Relaxed structures: SrO2

A uniaxial stress strained SrO2 along [100]. Positive strain is tensile. The atoms and the rest of the lattice relaxed, so that the only stress is the imposed one.

SrO2 (I4/mmm), relaxed in r2SCAN+SOC (our DFT code):
{"group": "I4/mmm", "cell": {"a": 3.538, "c": 6.674}, "sites": [["O", "4e", 0, 0, 0.3885], ["Sr", "2a", 0, 0, 0]]}

SrO2 (I4/mmm), relaxed in LDA (SIESTA):
{"group": "I4/mmm", "cell": {"a": 3.488, "c": 6.509}, "sites": [["O", "4e", 0, 0, 0.3864], ["Sr", "2a", 0, 0, 0]]}

SrO2 (I4/mmm), -2% uniaxial strain along [100], relaxed in HSE06 (our DFT code):
{"group": "Immm", "cell": {"a": 3.468, "b": 3.559, "c": 6.733}, "sites": [["O", "4i", 0, 0, 0.391], ["Sr", "2a", 0, 0, 0]]}

SrO2 (I4/mmm), -2% uniaxial strain along [100], relaxed in PBEsol (our DFT code):
{"group": "Immm", "cell": {"a": 3.444, "b": 3.538, "c": 6.643}, "sites": [["O", "4i", 0, 0, 0.3886], ["Sr", "2a", 0, 0, 0]]}

SrO2 (I4/mmm), -2% uniaxial strain along [100], relaxed in r2SCAN (our DFT code):
{"group": "Immm", "cell": {"a": 3.468, "b": 3.563, "c": 6.699}, "sites": [["O", "4i", 0, 0, 0.3888], ["Sr", "2a", 0, 0, 0]]}

SrO2 (I4/mmm), -2% uniaxial strain along [100], relaxed in r2SCAN+SOC (our DFT code):
{"group": "Immm", "cell": {"a": 3.466, "b": 3.563, "c": 6.7}, "sites": [["O", "4i", 0, 0, 0.3888], ["Sr", "2a", 0, 0, 0]]}

SrO2 (I4/mmm), -2% uniaxial strain along [100], relaxed in LDA (SIESTA):
{"group": "Immm", "cell": {"a": 3.419, "b": 3.517, "c": 6.526}, "sites": [["O", "4i", 0, 0, 0.3867], ["Sr", "2a", 0, 0, 0]]}

SrO2 (I4/mmm), -1% uniaxial strain along [100], relaxed in HSE06 (our DFT code):
{"group": "Immm", "cell": {"a": 3.503, "b": 3.548, "c": 6.716}, "sites": [["O", "4i", 0, 0, 0.3908], ["Sr", "2a", 0, 0, 0]]}

SrO2 (I4/mmm), -1% uniaxial strain along [100], relaxed in PBEsol (our DFT code):
{"group": "Immm", "cell": {"a": 3.479, "b": 3.526, "c": 6.63}, "sites": [["O", "4i", 0, 0, 0.3884], ["Sr", "2a", 0, 0, 0]]}

SrO2 (I4/mmm), -1% uniaxial strain along [100], relaxed in r2SCAN (our DFT code):
{"group": "Immm", "cell": {"a": 3.503, "b": 3.55, "c": 6.688}, "sites": [["O", "4i", 0, 0, 0.3887], ["Sr", "2a", 0, 0, 0]]}

SrO2 (I4/mmm), -1% uniaxial strain along [100], relaxed in r2SCAN+SOC (our DFT code):
{"group": "Immm", "cell": {"a": 3.502, "b": 3.55, "c": 6.688}, "sites": [["O", "4i", 0, 0, 0.3887], ["Sr", "2a", 0, 0, 0]]}

SrO2 (I4/mmm), -1% uniaxial strain along [100], relaxed in LDA (SIESTA):
{"group": "Immm", "cell": {"a": 3.454, "b": 3.502, "c": 6.518}, "sites": [["O", "4i", 0, 0, 0.3865], ["Sr", "2a", 0, 0, 0]]}

SrO2 (I4/mmm), +1% uniaxial strain along [100], relaxed in HSE06 (our DFT code):
{"group": "Immm", "cell": {"a": 3.528, "b": 3.574, "c": 6.679}, "sites": [["O", "4i", 0, 0, 0.3903], ["Sr", "2a", 0, 0, 0]]}

SrO2 (I4/mmm), +1% uniaxial strain along [100], relaxed in PBEsol (our DFT code):
{"group": "Immm", "cell": {"a": 3.503, "b": 3.549, "c": 6.6}, "sites": [["O", "4i", 0, 0, 0.388], ["Sr", "2a", 0, 0, 0]]}

SrO2 (I4/mmm), +1% uniaxial strain along [100], relaxed in r2SCAN (our DFT code):
{"group": "Immm", "cell": {"a": 3.526, "b": 3.574, "c": 6.66}, "sites": [["O", "4i", 0, 0, 0.3883], ["Sr", "2a", 0, 0, 0]]}

SrO2 (I4/mmm), +1% uniaxial strain along [100], relaxed in r2SCAN+SOC (our DFT code):
{"group": "Immm", "cell": {"a": 3.527, "b": 3.573, "c": 6.66}, "sites": [["O", "4i", 0, 0, 0.3883], ["Sr", "2a", 0, 0, 0]]}

SrO2 (I4/mmm), +1% uniaxial strain along [100], relaxed in LDA (SIESTA):
{"group": "Immm", "cell": {"a": 3.475, "b": 3.523, "c": 6.498}, "sites": [["O", "4i", 0, 0, 0.3863], ["Sr", "2a", 0, 0, 0]]}

SrO2 (I4/mmm), +2% uniaxial strain along [100], relaxed in HSE06 (our DFT code):
{"group": "Immm", "cell": {"a": 3.519, "b": 3.61, "c": 6.659}, "sites": [["O", "4i", 0, 0, 0.39], ["Sr", "2a", 0, 0, 0]]}

SrO2 (I4/mmm), +2% uniaxial strain along [100], relaxed in PBEsol (our DFT code):
{"group": "Immm", "cell": {"a": 3.492, "b": 3.584, "c": 6.584}, "sites": [["O", "4i", 0, 0, 0.3878], ["Sr", "2a", 0, 0, 0]]}

SrO2 (I4/mmm), +2% uniaxial strain along [100], relaxed in r2SCAN (our DFT code):
{"group": "Immm", "cell": {"a": 3.515, "b": 3.609, "c": 6.645}, "sites": [["O", "4i", 0, 0, 0.3881], ["Sr", "2a", 0, 0, 0]]}

SrO2 (I4/mmm), +2% uniaxial strain along [100], relaxed in r2SCAN+SOC (our DFT code):
{"group": "Immm", "cell": {"a": 3.516, "b": 3.608, "c": 6.645}, "sites": [["O", "4i", 0, 0, 0.3881], ["Sr", "2a", 0, 0, 0]]}

SrO2 (I4/mmm), +2% uniaxial strain along [100], relaxed in LDA (SIESTA):
{"group": "Immm", "cell": {"a": 3.462, "b": 3.558, "c": 6.487}, "sites": [["O", "4i", 0, 0, 0.3861], ["Sr", "2a", 0, 0, 0]]}

SrO2 (I4/mmm), +2% uniaxial strain along [100], other dimensions held, relaxed in HSE06 (our DFT code):
{"group": "Immm", "cell": {"a": 3.539, "b": 3.61, "c": 6.692}, "sites": [["O", "4i", 0, 0, 0.3904], ["Sr", "2a", 0, 0, 0]]}

SrO2 (I4/mmm), +2% uniaxial strain along [100], other dimensions held, relaxed in PBEsol (our DFT code):
{"group": "Immm", "cell": {"a": 3.514, "b": 3.584, "c": 6.615}, "sites": [["O", "4i", 0, 0, 0.3882], ["Sr", "2a", 0, 0, 0]]}

SrO2 (I4/mmm), +2% uniaxial strain along [100], other dimensions held, relaxed in r2SCAN (our DFT code):
{"group": "Immm", "cell": {"a": 3.538, "b": 3.609, "c": 6.671}, "sites": [["O", "4i", 0, 0, 0.3884], ["Sr", "2a", 0, 0, 0]]}

SrO2 (I4/mmm), +2% uniaxial strain along [100], other dimensions held, relaxed in r2SCAN+SOC (our DFT code):
{"group": "Immm", "cell": {"a": 3.537, "b": 3.608, "c": 6.679}, "sites": [["O", "4i", 0, 0, 0.3885], ["Sr", "2a", 0, 0, 0]]}

SrO2 (I4/mmm), +2% uniaxial strain along [100], other dimensions held, relaxed in LDA (SIESTA):
{"group": "Immm", "cell": {"a": 3.488, "b": 3.558, "c": 6.508}, "sites": [["O", "4i", 0, 0, 0.3864], ["Sr", "2a", 0, 0, 0]]}
